Relaxed structures: Ga3AlNAs3

In Ga3AlNAs3, a fraction x of the As atoms was replaced by Sb. Every composition used one cell of 8 atoms with 3 of these sites, and the atoms and the lattice relaxed.

Ga3AlNAs3 (Pm), relaxed in SOGGA11 (VASP):
{"group": "Pm", "cell": {"a": 6.203, "b": 3.744, "c": 6.61, "beta": 90.74}, "sites": [["Al", "1b", 0.5309, 0.5, 0.2207], ["As", "1a", 0.1325, 0, 0.6456], ["As", "1b", 0.1279, 0.5, 0.1849], ["As", "1b", 0.6226, 0.5, 0.8415], ["Ga", "1a", 0.5254, 0, 0.6172], ["Ga", "1a", 0.9355, 0, 0.3289], ["Ga", "1b", 0.0146, 0.5, 0.8375], ["N", "1a", 0.6145, 0, 0.3237]]}

Ga3AlNAs3 (Pm), relaxed in r2SCAN+D4 (our DFT code):
{"group": "Pm", "cell": {"a": 6.186, "b": 3.733, "c": 6.566, "beta": 90.57}, "sites": [["Al", "1b", 0.5277, 0.5, 0.2136], ["As", "1a", 0.1304, 0, 0.6484], ["As", "1b", 0.1249, 0.5, 0.1821], ["As", "1b", 0.6276, 0.5, 0.8382], ["Ga", "1a", 0.52, 0, 0.6232], ["Ga", "1a", 0.9402, 0, 0.33], ["Ga", "1b", 0.0161, 0.5, 0.836], ["N", "1a", 0.6171, 0, 0.3284]]}

Ga3AlNAs3 (Pm), relaxed in HISS (our DFT code):
{"group": "Pm", "cell": {"a": 6.178, "b": 3.732, "c": 6.555, "beta": 90.55}, "sites": [["Al", "1b", 0.527, 0.5, 0.2129], ["As", "1a", 0.1306, 0, 0.6487], ["As", "1b", 0.1234, 0.5, 0.1823], ["As", "1b", 0.6282, 0.5, 0.8369], ["Ga", "1a", 0.5201, 0, 0.6229], ["Ga", "1a", 0.9397, 0, 0.3306], ["Ga", "1b", 0.0166, 0.5, 0.8356], ["N", "1a", 0.6183, 0, 0.3301]]}

Ga3AlNSbAs2 (Pm), relaxed in PBEsol (our DFT code):
{"group": "Pm", "cell": {"a": 6.367, "b": 3.798, "c": 6.742, "beta": 90.6}, "sites": [["Al", "1b", 0.5526, 0.5, 0.2262], ["As", "1a", 0.1304, 0, 0.6415], ["As", "1b", 0.6232, 0.5, 0.838], ["Ga", "1a", 0.517, 0, 0.626], ["Ga", "1a", 0.9279, 0, 0.3411], ["Ga", "1b", 0.0033, 0.5, 0.8148], ["N", "1a", 0.6178, 0, 0.3396], ["Sb", "1b", 0.1317, 0.5, 0.1727]]}

Ga3AlNSbAs2 (Pm), relaxed in SOGGA11 (VASP):
{"group": "Pm", "cell": {"a": 6.419, "b": 3.791, "c": 6.736, "beta": 90.19}, "sites": [["Al", "1b", 0.554, 0.5, 0.2348], ["As", "1a", 0.1345, 0, 0.6351], ["As", "1b", 0.6211, 0.5, 0.8449], ["Ga", "1a", 0.5217, 0, 0.6267], ["Ga", "1a", 0.9207, 0, 0.3393], ["Ga", "1b", 0.0015, 0.5, 0.8106], ["N", "1a", 0.6144, 0, 0.3383], ["Sb", "1b", 0.1362, 0.5, 0.1703]]}

Ga3AlNSbAs2 (Pm), relaxed in r2SCAN+D4 (our DFT code):
{"group": "Pm", "cell": {"a": 6.352, "b": 3.802, "c": 6.719, "beta": 90.57}, "sites": [["Al", "1b", 0.5498, 0.5, 0.223], ["As", "1a", 0.1297, 0, 0.6435], ["As", "1b", 0.6249, 0.5, 0.8367], ["Ga", "1a", 0.516, 0, 0.6268], ["Ga", "1a", 0.9297, 0, 0.3412], ["Ga", "1b", 0.0049, 0.5, 0.8157], ["N", "1a", 0.6185, 0, 0.3391], ["Sb", "1b", 0.1306, 0.5, 0.1739]]}

Ga3AlNSbAs2 (Pm), relaxed in HSE06 (our DFT code):
{"group": "Pm", "cell": {"a": 6.374, "b": 3.829, "c": 6.744, "beta": 90.65}, "sites": [["Al", "1b", 0.5482, 0.5, 0.2224], ["As", "1a", 0.1301, 0, 0.6438], ["As", "1b", 0.6257, 0.5, 0.8363], ["Ga", "1a", 0.5167, 0, 0.6257], ["Ga", "1a", 0.9289, 0, 0.341], ["Ga", "1b", 0.0068, 0.5, 0.8161], ["N", "1a", 0.6186, 0, 0.3391], ["Sb", "1b", 0.1291, 0.5, 0.1756]]}

Ga3AlNSbAs2 (Pm), relaxed in HISS (our DFT code):
{"group": "Pm", "cell": {"a": 6.333, "b": 3.813, "c": 6.694, "beta": 90.59}, "sites": [["Al", "1b", 0.5465, 0.5, 0.2213], ["As", "1a", 0.1299, 0, 0.6445], ["As", "1b", 0.6267, 0.5, 0.8351], ["Ga", "1a", 0.5161, 0, 0.6263], ["Ga", "1a", 0.9299, 0, 0.3408], ["Ga", "1b", 0.0077, 0.5, 0.8159], ["N", "1a", 0.6195, 0, 0.3402], ["Sb", "1b", 0.1277, 0.5, 0.1759]]}

Ga3AlNSb2As (Pm), relaxed in PBEsol (our DFT code):
{"group": "Pm", "cell": {"a": 6.443, "b": 3.879, "c": 6.892, "beta": 90.85}, "sites": [["Al", "1b", 0.5466, 0.5, 0.2385], ["As", "1a", 0.1285, 0, 0.6378], ["Ga", "1a", 0.5072, 0, 0.6068], ["Ga", "1a", 0.9239, 0, 0.3398], ["Ga", "1b", 0.0284, 0.5, 0.8188], ["N", "1a", 0.6165, 0, 0.336], ["Sb", "1b", 0.1275, 0.5, 0.1818], ["Sb", "1b", 0.6254, 0.5, 0.8403]]}

Ga3AlNSb2As (Pm), relaxed in SOGGA11 (VASP):
{"group": "Pm", "cell": {"a": 6.486, "b": 3.862, "c": 6.943, "beta": 90.73}, "sites": [["Al", "1b", 0.5498, 0.5, 0.242], ["As", "1a", 0.1294, 0, 0.6355], ["Ga", "1a", 0.5075, 0, 0.5992], ["Ga", "1a", 0.9163, 0, 0.3431], ["Ga", "1b", 0.0325, 0.5, 0.8227], ["N", "1a", 0.6124, 0, 0.3295], ["Sb", "1b", 0.1316, 0.5, 0.1861], ["Sb", "1b", 0.6246, 0.5, 0.8419]]}

Ga3AlNSb2As (Pm), relaxed in r2SCAN+D4 (our DFT code):
{"group": "Pm", "cell": {"a": 6.441, "b": 3.883, "c": 6.873, "beta": 90.78}, "sites": [["Al", "1b", 0.5436, 0.5, 0.2351], ["As", "1a", 0.1287, 0, 0.6398], ["Ga", "1a", 0.5071, 0, 0.6086], ["Ga", "1a", 0.9258, 0, 0.3405], ["Ga", "1b", 0.0283, 0.5, 0.8186], ["N", "1a", 0.6175, 0, 0.3367], ["Sb", "1b", 0.1265, 0.5, 0.1817], ["Sb", "1b", 0.6266, 0.5, 0.8391]]}

Ga3AlNSb2As (Pm), relaxed in HSE06 (our DFT code):
{"group": "Pm", "cell": {"a": 6.46, "b": 3.91, "c": 6.891, "beta": 90.89}, "sites": [["Al", "1b", 0.5423, 0.5, 0.2336], ["As", "1a", 0.1291, 0, 0.6404], ["Ga", "1a", 0.5081, 0, 0.6081], ["Ga", "1a", 0.9247, 0, 0.3407], ["Ga", "1b", 0.0299, 0.5, 0.819], ["N", "1a", 0.6174, 0, 0.3367], ["Sb", "1b", 0.1251, 0.5, 0.1832], ["Sb", "1b", 0.6274, 0.5, 0.8383]]}

Ga3AlNSb2As (Pm), relaxed in HISS (our DFT code):
{"group": "Pm", "cell": {"a": 6.426, "b": 3.893, "c": 6.839, "beta": 90.84}, "sites": [["Al", "1b", 0.5408, 0.5, 0.2321], ["As", "1a", 0.1293, 0, 0.6411], ["Ga", "1a", 0.508, 0, 0.6096], ["Ga", "1a", 0.9256, 0, 0.3409], ["Ga", "1b", 0.0299, 0.5, 0.8183], ["N", "1a", 0.6184, 0, 0.3382], ["Sb", "1b", 0.1239, 0.5, 0.1829], ["Sb", "1b", 0.6281, 0.5, 0.837]]}

Ga3AlNSb3 (Pm), relaxed in PBEsol (our DFT code):
{"group": "Pm", "cell": {"a": 6.583, "b": 3.934, "c": 7.082, "beta": 90.88}, "sites": [["Al", "1b", 0.5429, 0.5, 0.2347], ["Ga", "1a", 0.5284, 0, 0.6008], ["Ga", "1a", 0.9157, 0, 0.3292], ["Ga", "1b", 0.0194, 0.5, 0.8413], ["N", "1a", 0.6153, 0, 0.329], ["Sb", "1a", 0.1324, 0, 0.6378], ["Sb", "1b", 0.1252, 0.5, 0.1889], ["Sb", "1b", 0.6247, 0.5, 0.8384]]}

Ga3AlNSb3 (Pm), relaxed in SOGGA11 (VASP):
{"group": "Pm", "cell": {"a": 6.617, "b": 3.905, "c": 7.163, "beta": 90.8}, "sites": [["Al", "1b", 0.5469, 0.5, 0.2412], ["Ga", "1a", 0.5335, 0, 0.5936], ["Ga", "1a", 0.9102, 0, 0.3289], ["Ga", "1b", 0.0176, 0.5, 0.8456], ["N", "1a", 0.612, 0, 0.3228], ["Sb", "1a", 0.1341, 0, 0.6342], ["Sb", "1b", 0.1311, 0.5, 0.1914], ["Sb", "1b", 0.6186, 0.5, 0.8424]]}

Ga3AlNSb3 (Pm), relaxed in r2SCAN+D4 (our DFT code):
{"group": "Pm", "cell": {"a": 6.583, "b": 3.945, "c": 7.067, "beta": 90.83}, "sites": [["Al", "1b", 0.5393, 0.5, 0.2306], ["Ga", "1a", 0.5274, 0, 0.6026], ["Ga", "1a", 0.9178, 0, 0.3308], ["Ga", "1b", 0.0202, 0.5, 0.8402], ["N", "1a", 0.6165, 0, 0.3302], ["Sb", "1a", 0.1323, 0, 0.6406], ["Sb", "1b", 0.1236, 0.5, 0.1878], ["Sb", "1b", 0.6269, 0.5, 0.8372]]}

Ga3AlNSb3 (Pm), relaxed in HSE06 (our DFT code):
{"group": "Pm", "cell": {"a": 6.6, "b": 3.969, "c": 7.087, "beta": 90.92}, "sites": [["Al", "1b", 0.5382, 0.5, 0.2296], ["Ga", "1a", 0.5276, 0, 0.6017], ["Ga", "1a", 0.9168, 0, 0.3311], ["Ga", "1b", 0.0221, 0.5, 0.8403], ["N", "1a", 0.6166, 0, 0.3305], ["Sb", "1a", 0.1325, 0, 0.641], ["Sb", "1b", 0.1223, 0.5, 0.1894], ["Sb", "1b", 0.6279, 0.5, 0.8364]]}

Ga3AlNSb3 (Pm), relaxed in HISS (our DFT code):
{"group": "Pm", "cell": {"a": 6.564, "b": 3.96, "c": 7.029, "beta": 90.86}, "sites": [["Al", "1b", 0.5361, 0.5, 0.2274], ["Ga", "1a", 0.527, 0, 0.6031], ["Ga", "1a", 0.9178, 0, 0.3318], ["Ga", "1b", 0.023, 0.5, 0.8393], ["N", "1a", 0.6177, 0, 0.332], ["Sb", "1a", 0.1326, 0, 0.6426], ["Sb", "1b", 0.1205, 0.5, 0.1891], ["Sb", "1b", 0.6293, 0.5, 0.8347]]}
